Relaxed structures: Zr3AlN

In Zr3AlN, every Al atom was replaced by Sc, V, Zn or Bi. Each began in the structure of Zr3AlN, and the atoms and the lattice relaxed within its symmetry.

Zr3AlN (Cmcm), relaxed in revTPSS (VASP):
{"group": "Cmcm", "cell": {"a": 3.355, "b": 11.491, "c": 8.978}, "sites": [["Al", "4c", 0, 0.2524, 0.75], ["N", "4a", 0, 0, 0], ["Zr", "4c", 0, 0.0443, 0.25], ["Zr", "8f", 0, 0.3728, 0.0423]]}

Zr3ScN (Cmcm), relaxed in PBE (Quantum ESPRESSO):
{"group": "Cmcm", "cell": {"a": 3.25, "b": 12.375, "c": 9.612}, "sites": [["N", "4a", 0, 0, 0], ["Sc", "4c", 0, 0.2523, 0.75], ["Zr", "4c", 0, 0.0108, 0.25], ["Zr", "8f", 0, 0.3789, 0.0092]]}

Zr3ZnN (Cmcm), relaxed in PBE (Quantum ESPRESSO):
{"group": "Cmcm", "cell": {"a": 3.35, "b": 11.53, "c": 8.912}, "sites": [["N", "4a", 0, 0, 0], ["Zn", "4c", 0, 0.2559, 0.25], ["Zr", "4c", 0, 0.0486, 0.75], ["Zr", "8f", 0, 0.3741, 0.5486]]}

Zr3BiN (Cmcm), relaxed in revTPSS (VASP):
{"group": "Cmcm", "cell": {"a": 3.519, "b": 11.943, "c": 8.892}, "sites": [["Bi", "4c", 0, 0.2555, 0.25], ["N", "4a", 0, 0, 0], ["Zr", "4c", 0, 0.0407, 0.75], ["Zr", "8f", 0, 0.3799, 0.5446]]}

Zr3VN (Cmcm), held on the lattice of Zr3AlN, spin-polarized, relaxed in PBE (Quantum ESPRESSO):
{"group": "Cmcm", "cell": {"a": 3.368, "b": 11.567, "c": 9.011}, "sites": [["N", "4a", 0, 0, 0], ["V", "4c", 0, 0.2571, 0.75], ["Zr", "4c", 0, 0.0454, 0.25], ["Zr", "8f", 0, 0.3698, 0.0441]]}
